Relaxed structures from a DFT study of Ge on Si's site in Si3N4 (P31c)

They can include metastable forms and reference structures, such as a clean host or a free molecule. Learned potentials proposed many of the starting structures, and made any amorphous part.

A periodic cell (GeN48Si35), relaxed in r2SCAN:
84
Lattice="3.8763 -6.7139 5.6197 -7.7525 0 5.6197 -3.8763 -6.7139 -5.6197" pbc="T T T"
N -3.868 -6.728 -3.97
N -2.67 -8.863 -2.589
N -6.334 -6.689 -2.586
N -2.611 -4.602 -2.585
N -1.707 -11.19 -1.365
N -5.045 -9.333 -1.287
N -8.784 -6.4 -1.272
N -1.028 -6.396 -1.272
N -1.156 -2.621 -1.274
Si -3.584 -8.4 -1.181
N -3.885 -6.697 -1.173
Si -5.515 -6.127 -1.16
Si -2.559 -5.586 -1.159
N -5.587 -4.395 -1.25
Ge -1.35 -10.01 -0.017
Si -6.18 -9.599 -0.001
Si -7.976 -7.261 0.002
Si -0.21 -7.236 0.003
Si -5.228 -3.264 0.01
Si -2.306 -2.886 0.001
N -2.698 -8.777 0.227
N -6.334 -6.736 0.224
N -2.672 -4.572 0.224
N -5.572 -9.025 1.536
N -8.78 -7.021 1.537
N -1.034 -7.022 1.53
N -5.033 -4.083 1.537
N -1.692 -2.311 1.533
N -1.145 -10.852 1.616
Si -10.306 -7.847 1.646
Si -5.512 -7.291 1.649
Si -3.568 -5.006 1.649
Si -1.629 -0.576 1.648
Si 0.329 -11.744 1.662
Si -2.572 -7.821 1.651
N -3.887 -6.702 1.659
N -3.878 -11.185 2.497
N -7.747 -4.476 2.494
N -0.018 -4.487 2.467
Si -4.099 -12.871 2.814
Si -2.312 -10.535 2.84
Si -5.228 -10.152 2.81
Si -7.975 -6.161 2.814
Si -0.226 -6.173 2.808
Si -6.179 -3.821 2.808
Si 1.551 -3.837 2.77
Si -9.093 -3.44 2.812
Si -1.357 -3.444 2.803
N -6.51 -11.309 3.031
N -2.663 -8.843 3.033
N -6.333 -6.691 3.035
N 1.403 -6.739 3.022
N -2.635 -4.598 3.033
N -6.543 -2.136 3.031
N -5.015 -9.343 4.345
N -1.027 -6.404 4.345
N -5.558 -4.396 4.333
Si 2.24 -6.185 4.433
Si -6.445 -12.305 4.454
Si -3.555 -8.41 4.457
N -3.873 -6.711 4.463
Si -5.502 -6.129 4.453
Si -2.558 -5.587 4.457
Si -7.433 -1.71 4.458
N -7.686 -8.896 5.264
N -0.001 -8.949 5.306
N -3.874 -2.231 5.3
Si -6.158 -9.604 5.62
Si -0.224 -7.263 5.624
Si -5.217 -3.272 5.607
N -6.566 -11.285 5.838
N -2.626 -8.816 5.845
N -6.323 -6.706 5.848
N 1.423 -6.741 5.839
N -2.665 -4.573 5.841
N -6.5 -2.122 5.84
N -5.543 -9.032 7.148
N -5.038 -4.095 7.133
N -1.028 -7.014 7.157
Si -2.559 -7.829 7.27
Si -5.503 -7.297 7.257
N -3.876 -6.708 7.275
Si -3.565 -5.007 7.264
N -3.874 -6.728 10.078

A periodic cell (GeN48Si35, charge +2), relaxed in r2SCAN:
84
Lattice="3.8763 -6.7139 5.6197 -7.7525 0 5.6197 -3.8763 -6.7139 -5.6197" pbc="T T T"
N -3.852 -6.737 -3.98
N -2.654 -8.867 -2.631
N -6.322 -6.695 -2.583
N -2.632 -4.56 -2.579
N -1.703 -11.282 -1.42
N -8.779 -6.379 -1.259
N -0.996 -6.192 -1.27
N -4.968 -9.343 -1.245
Si -3.535 -8.372 -1.25
N -3.863 -6.687 -1.183
Si -5.509 -6.134 -1.156
N -5.589 -4.4 -1.232
N -1.147 -2.627 -1.234
Si -2.575 -5.53 -1.15
N -0.87 -8.635 -0.415
Ge -1.308 -10.307 0
Si -6.159 -9.601 0.001
Si -7.966 -7.269 0.003
Si -0.312 -7.063 0.031
Si -5.215 -3.274 0.026
Si -2.31 -2.878 0.039
N -2.4 -8.67 0.114
N -6.322 -6.746 0.22
N -2.692 -4.556 0.243
N -5.522 -9.03 1.529
N -8.784 -6.997 1.527
N -5.032 -4.09 1.55
Si -10.287 -7.852 1.618
Si -5.502 -7.293 1.638
N -1.06 -6.902 1.57
N -3.875 -6.711 1.648
N -1.684 -2.312 1.561
Si 0.336 -11.775 1.712
N -1.147 -10.916 1.67
Si -2.525 -7.77 1.685
Si -3.564 -4.998 1.666
Si -1.621 -0.585 1.653
N -7.749 -4.456 2.43
N -3.871 -11.201 2.492
N -0.003 -4.482 2.486
Si 1.561 -3.837 2.74
Si -4.089 -12.891 2.818
Si -5.23 -10.189 2.766
Si -7.969 -6.136 2.793
Si -6.176 -3.824 2.802
Si -1.34 -3.442 2.824
Si -2.321 -10.555 2.872
Si -0.225 -6.147 2.855
Si -9.075 -3.453 2.89
N -6.528 -11.312 3.017
N -2.645 -8.85 3.003
N 1.379 -6.803 2.999
N -6.345 -6.71 3.016
N -6.549 -2.143 3.026
N -2.632 -4.583 3.052
N -4.974 -9.37 4.328
N -5.592 -4.423 4.338
Si -6.461 -12.342 4.4
Si -3.499 -8.376 4.435
N -1.029 -6.401 4.372
Si 2.231 -6.278 4.399
Si -5.524 -6.155 4.431
N -3.882 -6.707 4.451
Si -2.558 -5.577 4.465
Si -7.414 -1.732 4.463
N -0.001 -8.945 5.325
N -3.855 -2.24 5.299
Si -0.225 -7.264 5.643
Si -5.205 -3.286 5.591
Si -5.685 -9.86 5.739
N -6.637 -11.252 5.8
N -2.633 -8.827 5.838
N -6.369 -6.85 5.787
N 1.433 -6.754 5.838
N -2.656 -4.574 5.848
N -6.473 -2.125 5.826
N -5.046 -4.123 7.109
N -5.518 -9.064 7.182
Si -5.524 -7.311 7.23
N -1.035 -7.019 7.17
Si -3.576 -5.022 7.242
Si -2.564 -7.835 7.27
N -3.9 -6.725 7.253
N -3.871 -6.756 10.067

A periodic cell (GeN48Si35, charge -2), relaxed in r2SCAN:
84
Lattice="3.8763 -6.7139 5.6197 -7.7525 0 5.6197 -3.8763 -6.7139 -5.6197" pbc="T T T"
N -3.862 -6.71 -3.994
N -2.683 -8.847 -2.608
N -6.332 -6.711 -2.579
N -2.662 -4.56 -2.622
N -1.629 -11.242 -1.39
N -5.04 -9.293 -1.303
N -8.787 -6.421 -1.253
N -1.028 -6.344 -1.285
N -1.143 -2.637 -1.293
Si -3.544 -8.367 -1.173
N -3.874 -6.668 -1.198
Si -5.5 -6.13 -1.158
Si -2.558 -5.552 -1.197
N -5.569 -4.396 -1.177
Si -6.152 -9.599 -0.002
Si -7.961 -7.267 0.012
Si -0.207 -7.308 -0.045
Si -5.211 -3.252 0.049
Si -2.288 -2.881 -0.005
Ge -2.724 -10.772 0.206
N -2.745 -8.774 0.229
N -6.312 -6.747 0.226
N -2.671 -4.562 0.213
N -8.76 -7.03 1.542
N -1.029 -7.008 1.504
N -1.663 -2.316 1.525
Si 0.235 -11.681 1.603
N -1.288 -10.933 1.638
N -5.565 -9.033 1.551
Si -2.536 -7.855 1.616
Si -10.304 -7.831 1.641
Si -3.542 -5.011 1.647
N -5.009 -4.074 1.564
Si -1.608 -0.576 1.642
Si -5.482 -7.291 1.658
N -3.862 -6.699 1.672
N -7.747 -4.466 2.479
N 0.028 -4.485 2.495
N -3.867 -11.172 2.657
Si -7.965 -6.156 2.818
Si -0.205 -6.187 2.777
Si -6.176 -3.823 2.811
Si 1.619 -3.823 2.827
Si -9.118 -3.432 2.762
Si -1.311 -3.44 2.805
Si -4.093 -12.868 2.85
Si -2.276 -10.521 2.929
Si -5.231 -10.14 2.858
N -6.483 -11.334 3.024
N 1.396 -6.818 3.007
N -6.309 -6.655 3.024
N -2.605 -4.59 3.025
N -6.52 -2.134 3.022
N -2.637 -8.827 3.058
N -1.017 -6.422 4.327
N -5.549 -4.378 4.338
N -5.008 -9.326 4.362
Si 2.278 -6.206 4.362
Si -2.538 -5.59 4.444
Si -7.418 -1.723 4.445
Si -6.451 -12.294 4.474
Si -3.56 -8.405 4.465
N -3.866 -6.697 4.468
Si -5.501 -6.115 4.467
N -7.678 -8.846 5.123
N 0.01 -8.94 5.328
N -3.853 -2.233 5.302
Si -6.285 -9.565 5.571
Si -0.203 -7.246 5.617
Si -5.203 -3.263 5.618
N -6.551 -11.284 5.841
N 1.467 -6.781 5.803
N -2.65 -4.575 5.829
N -6.486 -2.115 5.831
N -2.61 -8.801 5.855
N -6.326 -6.622 5.865
N -5.546 -9.029 7.108
N -5.003 -4.065 7.142
Si -5.514 -7.305 7.219
N -1.01 -6.986 7.158
Si -2.549 -7.811 7.271
N -3.874 -6.701 7.267
Si -3.55 -4.999 7.263
N -3.847 -6.755 10.052

A periodic cell (GeN48Si35, charge -1, atomic moments summing to 0.6 μB), relaxed in r2SCAN:
84
Lattice="3.8763 -6.7139 5.6197 -7.7525 0 5.6197 -3.8763 -6.7139 -5.6197" pbc="T T T"
N -3.859 -6.736 -3.975
N -2.662 -8.869 -2.585
N -6.335 -6.685 -2.595
N -2.59 -4.617 -2.585
N -1.448 -11.302 -1.582
N -5.03 -9.321 -1.283
N -8.775 -6.395 -1.27
N -1.032 -6.401 -1.262
N -1.147 -2.642 -1.277
Si -3.577 -8.367 -1.173
N -3.904 -6.662 -1.204
Si -5.523 -6.106 -1.167
Si -2.558 -5.586 -1.155
N -5.616 -4.376 -1.218
Ge -1.559 -10.108 -0.021
Si -6.168 -9.597 -0.002
Si -7.968 -7.258 -0.002
Si -0.26 -7.297 0.018
Si -5.233 -3.244 0.018
Si -2.301 -2.887 0.001
N -2.707 -8.573 0.239
N -6.331 -6.723 0.224
N -2.673 -4.568 0.229
N -5.578 -9.016 1.539
N -8.772 -7.038 1.538
N -5.027 -4.051 1.543
N -1.677 -2.31 1.531
Si -10.302 -7.859 1.643
N -1.044 -6.981 1.555
Si -1.621 -0.565 1.636
Si 0.325 -11.741 1.671
N -1.108 -10.837 1.701
Si -2.586 -7.754 1.683
Si -5.517 -7.278 1.653
N -3.915 -6.647 1.713
Si -3.57 -4.974 1.662
N -3.865 -11.167 2.511
N -7.741 -4.488 2.489
N 0.015 -4.491 2.501
Si -4.098 -12.854 2.815
Si -5.227 -10.148 2.814
Si -7.985 -6.171 2.825
Si -0.211 -6.181 2.822
Si 1.602 -3.85 2.755
Si -6.181 -3.826 2.8
Si -9.09 -3.452 2.799
Si -1.327 -3.44 2.813
Si -2.299 -10.508 2.857
N -6.481 -11.332 3.015
N -2.686 -8.816 3.046
N 1.376 -6.839 3.023
N -6.347 -6.702 3.041
N -2.624 -4.578 3.041
N -6.535 -2.143 3.024
N -5.559 -4.402 4.32
N -5.052 -9.335 4.352
N -1.028 -6.394 4.355
Si 2.282 -6.226 4.368
Si -6.452 -12.314 4.453
Si -3.584 -8.407 4.471
N -3.887 -6.702 4.481
Si -5.524 -6.137 4.461
Si -2.562 -5.581 4.462
Si -7.419 -1.74 4.457
N -7.78 -8.96 5.322
N 0.003 -8.937 5.316
N -3.859 -2.225 5.275
Si -6.229 -9.62 5.616
Si -0.209 -7.244 5.624
Si -5.2 -3.267 5.576
N -6.557 -11.314 5.844
N -2.635 -8.803 5.85
N -6.352 -6.739 5.841
N 1.445 -6.726 5.813
N -2.662 -4.57 5.843
N -6.489 -2.137 5.835
N -5.541 -9.058 7.129
N -5.027 -4.08 7.078
Si -5.522 -7.329 7.242
N -1.025 -7.003 7.157
Si -2.563 -7.818 7.272
N -3.895 -6.711 7.278
Si -3.579 -5.003 7.273
N -3.842 -6.78 10.077

A periodic cell (GeN48Si35), relaxed in r2SCAN:
84
Lattice="3.8763 -6.7139 5.6197 -7.7525 0 5.6197 -3.8763 -6.7139 -5.6197" pbc="T T T"
N -3.88 -6.716 -3.971
N -2.664 -8.85 -2.606
N -6.33 -6.69 -2.592
N -2.629 -4.603 -2.589
N -1.661 -11.122 -1.291
N -5.055 -9.32 -1.294
N -8.788 -6.413 -1.285
N -1.033 -6.407 -1.278
N -5.557 -4.42 -1.264
N -1.163 -2.617 -1.278
Si -3.57 -8.427 -1.192
N -3.874 -6.725 -1.155
Si -5.507 -6.15 -1.158
Si -2.565 -5.593 -1.161
Si -1.34 -10.003 -0.008
Si -6.181 -9.601 -0.005
Si -7.991 -7.27 -0.007
Si -0.192 -7.258 -0.021
Si -5.234 -3.266 -0.006
Si -2.312 -2.886 -0.007
N -2.652 -8.902 0.164
N -6.355 -6.741 0.215
N -2.679 -4.571 0.218
N -1.158 -10.812 1.535
N -5.558 -9.025 1.53
N -8.79 -7.013 1.526
N -0.948 -6.971 1.511
N -5.043 -4.056 1.537
N -1.694 -2.312 1.525
Si 0.314 -11.73 1.646
Si -10.315 -7.837 1.635
Si -5.547 -7.288 1.644
Si -3.583 -4.975 1.646
Si -1.634 -0.579 1.64
Ge -2.566 -7.828 1.655
N -3.96 -6.645 1.651
N -3.878 -11.196 2.498
N -7.757 -4.471 2.496
N 0.011 -4.46 2.507
Si -4.099 -12.882 2.808
Si -2.299 -10.571 2.825
Si -5.223 -10.153 2.812
Si -7.991 -6.156 2.808
Si -0.194 -6.144 2.814
Si -6.189 -3.814 2.81
Si 1.586 -3.82 2.807
Si -9.108 -3.438 2.812
Si -1.351 -3.437 2.802
N -6.505 -11.31 3.025
N -6.357 -6.699 3.036
N 1.439 -6.685 3.028
N -2.626 -4.598 3.023
N -6.547 -2.131 3.039
N -2.644 -8.905 3.116
N -5.046 -9.336 4.348
N -1.021 -6.404 4.333
N -5.562 -4.402 4.333
Si -6.437 -12.303 4.45
N -3.866 -6.72 4.446
Si -5.497 -6.136 4.437
Si -2.554 -5.591 4.447
Si -3.573 -8.426 4.485
Si 2.257 -6.137 4.453
Si -7.442 -1.702 4.458
N -7.752 -8.952 5.306
N -0.006 -8.947 5.295
N -3.88 -2.242 5.306
Si -6.185 -9.605 5.625
Si -0.221 -7.262 5.614
Si -5.227 -3.28 5.615
N -6.548 -11.292 5.839
N -6.304 -6.74 5.824
N 1.422 -6.734 5.834
N -2.663 -4.577 5.833
N -6.506 -2.12 5.836
N -2.641 -8.835 5.862
N -1.024 -7.023 7.149
N -5.031 -4.098 7.145
N -5.568 -9.026 7.155
Si -2.555 -7.836 7.274
Si -5.5 -7.292 7.26
N -3.869 -6.713 7.267
Si -3.557 -5.012 7.258
N -3.87 -6.716 10.083

A periodic cell (GeN48Si35, charge +2), relaxed in r2SCAN:
84
Lattice="3.8763 -6.7139 5.6197 -7.7525 0 5.6197 -3.8763 -6.7139 -5.6197" pbc="T T T"
N -3.883 -6.742 -3.998
N -6.364 -6.676 -2.615
N -2.575 -4.587 -2.625
N -2.623 -8.789 -2.475
N -3.944 -6.576 -1.351
N -1.643 -11.16 -1.264
N -5.063 -9.319 -1.284
N -8.79 -6.364 -1.254
N -1.005 -6.379 -1.301
N -1.152 -2.62 -1.279
Si -3.688 -8.265 -1.2
Si -5.564 -6.118 -1.182
Si -2.546 -5.578 -1.21
N -5.634 -4.418 -1.235
Si -0.793 -10.388 -0.043
Si -6.219 -9.618 -0.015
Si -7.996 -7.281 -0.009
Si -0.191 -7.197 -0.034
Si -5.247 -3.292 0.012
Si -2.307 -2.889 -0.014
N -6.34 -6.783 0.193
N -2.632 -4.588 0.177
N -3.169 -8.036 0.439
N -3.852 -6.868 1.392
N -5.646 -9.077 1.546
N -8.789 -6.997 1.524
N -0.832 -6.901 1.546
N -5.008 -4.143 1.533
N -1.706 -2.33 1.533
N -1.164 -10.826 1.585
Si -5.566 -7.374 1.608
Si -3.526 -5.022 1.556
Si -1.65 -0.599 1.641
Si 0.295 -11.779 1.739
Si -10.3 -7.843 1.677
Ge -2.273 -7.835 1.961
N -3.91 -11.193 2.476
N -7.716 -4.464 2.474
N 0.05 -4.412 2.564
Si -4.128 -12.877 2.797
Si -2.338 -10.622 2.845
Si -5.26 -10.176 2.81
Si -7.949 -6.144 2.782
Si -6.142 -3.831 2.821
Si -9.056 -3.427 2.807
Si -1.358 -3.448 2.803
Si -0.117 -6.08 2.865
Si 1.613 -3.763 2.869
N -6.531 -11.327 3.023
N -6.294 -6.692 2.993
N 1.47 -6.693 3.029
N -2.606 -4.678 2.973
N -6.508 -2.144 3.069
N -2.608 -8.972 3.232
N -1.011 -6.429 4.325
Si -6.463 -12.327 4.417
N -5.055 -9.36 4.353
N -3.848 -6.759 4.37
Si -5.471 -6.144 4.418
Si -2.545 -5.615 4.436
N -5.552 -4.421 4.355
Si 2.267 -6.203 4.454
Si -7.421 -1.734 4.486
Si -3.582 -8.464 4.551
N -0.018 -8.976 5.308
N -7.799 -8.896 5.324
N -3.91 -2.248 5.288
Si -6.176 -9.502 5.631
Si -0.225 -7.289 5.625
Si -5.242 -3.292 5.64
N -6.827 -11.197 5.765
N -6.274 -6.778 5.794
N 1.42 -6.765 5.828
N -2.692 -4.596 5.806
N -2.656 -8.868 5.92
N -6.523 -2.144 5.893
N -1.037 -7.028 7.15
N -5.55 -9.022 7.155
N -3.863 -6.721 7.247
Si -3.572 -5.019 7.247
N -5.029 -4.075 7.186
Si -2.553 -7.846 7.303
Si -5.484 -7.286 7.258
N -3.86 -6.75 10.082

A periodic cell (GeN48Si35, charge -2), relaxed in r2SCAN:
84
Lattice="3.8763 -6.7139 5.6197 -7.7525 0 5.6197 -3.8763 -6.7139 -5.6197" pbc="T T T"
N -3.876 -6.72 -3.99
N -2.672 -8.891 -2.644
N -6.336 -6.75 -2.59
N -2.611 -4.627 -2.601
N -1.64 -11.132 -1.313
N -5.066 -9.343 -1.312
N -8.79 -6.4 -1.284
N -1.037 -6.413 -1.267
N -1.177 -2.599 -1.281
Si -3.546 -8.482 -1.211
N -3.839 -6.803 -1.215
Si -2.582 -5.613 -1.153
N -5.404 -4.609 -1.218
Si -5.469 -6.27 -1.147
Si -1.344 -10.006 -0.005
Si -6.204 -9.597 -0.026
Si -8.021 -7.29 -0.015
Si -0.253 -7.282 0.029
Si -2.327 -2.877 -0.003
N -2.626 -8.922 0.098
N -6.398 -6.801 0.189
N -2.652 -4.557 0.198
N -1.139 -10.822 1.54
N -5.602 -9.024 1.511
N -8.801 -7.02 1.529
N -1.025 -7.035 1.544
N -4.064 -6.538 1.48
N -5.06 -3.946 1.487
N -1.653 -2.319 1.513
Si 0.326 -11.732 1.635
Si -10.323 -7.849 1.636
Si -5.568 -7.268 1.62
Si -3.652 -4.924 1.579
Si -1.631 -0.586 1.635
Ge -2.79 -7.959 1.779
N -7.757 -4.463 2.505
N -0.003 -4.499 2.497
N -3.796 -11.142 2.561
Si -4.068 -12.84 2.826
Si -5.173 -10.115 2.8
Si -7.998 -6.154 2.823
Si -0.241 -6.196 2.802
Si 1.571 -3.854 2.79
Si -6.174 -3.778 2.766
Si -1.363 -3.464 2.782
Si -9.111 -3.437 2.815
N -6.47 -11.292 3.005
Si -2.17 -10.595 2.952
N -6.379 -6.726 3.031
N 1.42 -6.698 3.031
N -2.664 -4.594 2.988
N -6.525 -2.103 3.104
N -2.11 -9.142 3.823
N -5.014 -9.31 4.337
N -5.578 -4.419 4.311
Si -6.433 -12.286 4.434
N -3.869 -6.731 4.421
N -1.023 -6.362 4.361
Si -5.512 -6.161 4.424
Si 2.247 -6.137 4.446
Si -2.576 -5.585 4.413
Si -3.489 -8.445 4.529
Si -7.456 -1.695 4.475
N -7.742 -8.964 5.3
N -3.917 -2.258 5.278
Si -1.457 -9.867 5.423
N 0.016 -8.894 5.364
Si -6.167 -9.59 5.609
Si -0.225 -7.227 5.641
Si -5.254 -3.299 5.592
N -6.527 -11.288 5.829
N -6.327 -6.747 5.828
N 1.427 -6.698 5.848
N -2.688 -4.573 5.809
N -6.521 -2.128 5.842
N -2.76 -8.815 6.048
N -5.04 -4.102 7.13
N -5.585 -9.025 7.162
N -1.035 -6.95 7.175
Si -2.558 -7.794 7.348
Si -5.51 -7.287 7.261
N -3.888 -6.677 7.31
Si -3.554 -4.993 7.252
N -3.872 -6.704 10.088

A periodic cell (GeN48Si35, charge -4), relaxed in r2SCAN:
84
Lattice="3.8763 -6.7139 5.6197 -7.7525 0 5.6197 -3.8763 -6.7139 -5.6197" pbc="T T T"
N -3.875 -6.707 -3.956
N -2.679 -8.832 -2.602
N -6.309 -6.685 -2.591
N -2.581 -4.626 -2.604
N -1.639 -11.094 -1.261
N -5.066 -9.3 -1.294
N -8.754 -6.437 -1.293
N -5.548 -4.384 -1.265
N -1.115 -2.665 -1.308
Si -3.576 -8.418 -1.154
N -1.057 -6.419 -1.247
N -3.882 -6.698 -1.092
Si -5.519 -6.127 -1.124
Si -2.544 -5.579 -1.123
Si -5.143 -3.143 -0.075
Si -2.294 -2.872 -0.052
Si -1.36 -9.929 0.038
Si -6.231 -9.648 -0.022
Si -7.966 -7.319 -0.007
Si -0.125 -7.254 0.002
N -2.673 -8.862 0.183
N -6.344 -6.81 0.205
N -2.676 -4.524 0.202
N -1.137 -10.812 1.541
N -5.789 -9.174 1.537
N -8.833 -7.038 1.484
N -0.802 -7.039 1.517
N -4.773 -3.542 1.507
N -1.677 -2.292 1.497
Si 0.336 -11.72 1.647
Si -10.334 -7.851 1.617
Ge -3.043 -7.525 1.622
Si -1.623 -0.564 1.637
Si -3.623 -4.947 1.711
Si -5.513 -7.332 1.761
N -5.079 -5.656 2.36
N -7.683 -4.588 2.443
N -3.861 -11.202 2.484
N 0.044 -4.439 2.509
Si -0.145 -6.166 2.746
Si -5.995 -4.022 2.686
Si -4.076 -12.885 2.793
Si -2.295 -10.493 2.802
Si -5.255 -10.192 2.779
Si -8 -6.284 2.831
Si 1.609 -3.807 2.831
Si -8.996 -3.502 2.774
Si -1.33 -3.423 2.799
N -6.485 -11.4 3.021
N -2.628 -8.853 3.041
N 1.526 -6.646 3
N -6.556 -2.213 2.983
N -2.596 -4.529 3.056
N -6.609 -7.166 3.183
Si -5.459 -6.177 4.166
N -5.011 -9.405 4.33
N -0.955 -6.345 4.311
Si -3.547 -8.446 4.403
N -3.806 -6.763 4.376
Si 2.308 -6.114 4.436
Si -2.528 -5.618 4.389
N -5.631 -4.42 4.384
Si -7.403 -1.759 4.397
Si -6.406 -12.345 4.455
N 0.081 -8.854 5.094
N -7.729 -8.973 5.314
N -3.927 -2.284 5.25
Si -6.165 -9.611 5.604
Si -0.175 -7.219 5.564
Si -5.267 -3.323 5.611
N -6.194 -6.778 5.736
N -6.522 -11.317 5.83
N -2.605 -8.794 5.781
N 1.465 -6.69 5.829
N -2.676 -4.636 5.792
N -6.534 -2.144 5.835
N -5.512 -9.062 7.135
N -0.975 -7.039 7.122
Si -2.511 -7.898 7.25
Si -5.46 -7.299 7.195
N -3.819 -6.747 7.249
Si -3.539 -5.045 7.232
N -5.002 -4.087 7.173
N -3.836 -6.754 10.09

A periodic cell (GeN48Si35, charge -3, atomic moments summing to 0.5 μB), relaxed in r2SCAN:
84
Lattice="3.8763 -6.7139 5.6197 -7.7525 0 5.6197 -3.8763 -6.7139 -5.6197" pbc="T T T"
N -3.878 -6.717 -3.959
N -2.676 -8.843 -2.609
N -6.311 -6.693 -2.592
N -2.589 -4.63 -2.602
N -1.638 -11.109 -1.277
N -5.056 -9.309 -1.299
N -8.765 -6.442 -1.299
N -5.545 -4.394 -1.255
N -1.123 -2.68 -1.297
Si -3.566 -8.427 -1.163
N -1.067 -6.417 -1.242
N -3.886 -6.712 -1.093
Si -5.52 -6.135 -1.13
Si -2.562 -5.586 -1.128
Si -5.158 -3.142 -0.073
Si -1.344 -9.963 0.024
Si -6.204 -9.627 -0.016
Si -7.982 -7.313 -0.009
Si -0.132 -7.264 -0.016
Si -2.305 -2.881 -0.047
N -2.649 -8.884 0.168
N -6.355 -6.802 0.202
N -2.714 -4.545 0.216
N -1.137 -10.823 1.54
N -5.667 -9.108 1.524
N -8.837 -7.033 1.488
N -0.85 -7.04 1.514
N -4.798 -3.504 1.532
N -1.685 -2.303 1.498
Si 0.336 -11.731 1.643
Si -10.335 -7.856 1.614
Ge -2.805 -7.582 1.616
Si -1.627 -0.572 1.633
Si -5.554 -7.277 1.749
Si -3.656 -4.852 1.719
N -5.045 -5.673 2.315
N -7.691 -4.581 2.446
N -3.858 -11.208 2.489
N 0.043 -4.451 2.496
Si -6.027 -3.99 2.699
Si -4.079 -12.891 2.792
Si -2.289 -10.519 2.808
Si -5.231 -10.178 2.783
Si -8.019 -6.269 2.832
Si -0.155 -6.165 2.761
Si 1.61 -3.815 2.82
Si -9.01 -3.5 2.777
Si -1.322 -3.429 2.795
N -6.483 -11.37 3.014
N 1.503 -6.667 2.996
N -2.591 -4.55 3.043
N -6.578 -2.212 2.988
N -2.626 -8.874 3.051
N -6.61 -7.132 3.182
Si -5.463 -6.168 4.185
N -5.01 -9.392 4.332
N -0.968 -6.354 4.313
Si -6.414 -12.339 4.444
Si -3.549 -8.439 4.411
N -3.816 -6.754 4.391
Si 2.298 -6.129 4.43
Si -2.534 -5.61 4.405
N -5.616 -4.415 4.371
Si -7.416 -1.758 4.407
N 0.071 -8.864 5.1
N -7.727 -8.977 5.315
N -3.911 -2.281 5.276
Si -6.161 -9.618 5.606
Si -0.181 -7.226 5.57
Si -5.258 -3.321 5.611
N -6.523 -11.32 5.828
N -2.613 -8.792 5.785
N -6.218 -6.765 5.75
N 1.458 -6.698 5.825
N -2.661 -4.615 5.805
N -6.527 -2.145 5.83
N -5.514 -9.061 7.136
N -0.984 -7.04 7.123
Si -5.461 -7.301 7.197
Si -3.537 -5.043 7.235
N -5.002 -4.094 7.166
Si -2.518 -7.895 7.255
N -3.824 -6.741 7.25
N -3.844 -6.753 10.08

A periodic cell (GeN48Si35, charge -1, atomic moments summing to 0.6 μB), relaxed in r2SCAN:
84
Lattice="3.8763 -6.7139 5.6197 -7.7525 0 5.6197 -3.8763 -6.7139 -5.6197" pbc="T T T"
N -3.879 -6.728 -3.97
N -2.668 -8.861 -2.615
N -6.339 -6.697 -2.598
N -2.625 -4.656 -2.55
N -1.598 -11.14 -1.315
N -5.093 -9.319 -1.321
N -8.786 -6.406 -1.293
N -5.568 -4.397 -1.287
N -1.164 -2.63 -1.275
Si -3.586 -8.472 -1.192
N -3.908 -6.762 -1.156
N -1.012 -6.414 -1.244
Si -5.521 -6.139 -1.167
Si -2.563 -5.668 -1.077
Si -1.343 -10.023 -0.017
Si -6.194 -9.599 -0.018
Si -8.003 -7.267 -0.012
Si -0.153 -7.272 0.01
Si -5.237 -3.246 -0.028
Si -2.318 -2.896 -0.007
N -2.738 -9.078 0.141
N -6.384 -6.72 0.207
N -2.707 -4.568 0.237
N -1.138 -10.818 1.534
N -5.593 -9.016 1.519
Ge -2.559 -7.691 1.457
N -8.804 -7.02 1.526
N -5.058 -3.998 1.529
N -1.691 -2.32 1.519
Si -10.323 -7.852 1.631
Si -5.597 -7.275 1.65
N -0.756 -7.088 1.593
Si -1.631 -0.585 1.646
Si 0.324 -11.74 1.666
Si -3.631 -4.962 1.664
N -4.084 -6.576 1.75
N -3.875 -11.185 2.488
N -7.767 -4.482 2.499
N 0.023 -4.472 2.527
Si -4.096 -12.868 2.802
Si -2.303 -10.502 2.789
Si -5.221 -10.14 2.797
Si -8.014 -6.166 2.828
Si -0.137 -6.166 2.842
Si -6.205 -3.808 2.799
Si 1.6 -3.83 2.81
Si -9.128 -3.465 2.823
Si -1.354 -3.454 2.793
N -6.499 -11.312 3.019
N -2.673 -8.832 3.004
N 1.499 -6.686 3.05
N -2.633 -4.597 3.016
N -6.56 -2.129 3.021
N -6.405 -6.735 3.06
N -5.036 -9.33 4.338
N -5.568 -4.407 4.315
Si -6.429 -12.298 4.45
Si -3.554 -8.405 4.412
N -0.998 -6.38 4.351
Si -5.49 -6.147 4.418
Si -2.544 -5.591 4.434
Si -7.443 -1.712 4.447
N -3.857 -6.707 4.452
Si 2.295 -6.138 4.462
N -7.751 -8.966 5.289
N 0.001 -8.933 5.282
N -3.897 -2.24 5.297
Si -6.181 -9.61 5.619
Si -0.206 -7.25 5.615
Si -5.233 -3.288 5.604
N -2.638 -8.809 5.815
N -6.26 -6.759 5.814
N 1.44 -6.728 5.838
N -2.666 -4.576 5.823
N -6.514 -2.133 5.827
N -6.529 -11.304 5.851
N -1.017 -7.025 7.148
N -5.029 -4.1 7.135
N -5.574 -9.044 7.164
Si -2.552 -7.837 7.248
Si -5.486 -7.304 7.263
N -3.856 -6.714 7.269
Si -3.553 -5.014 7.251
N -3.844 -6.727 10.097
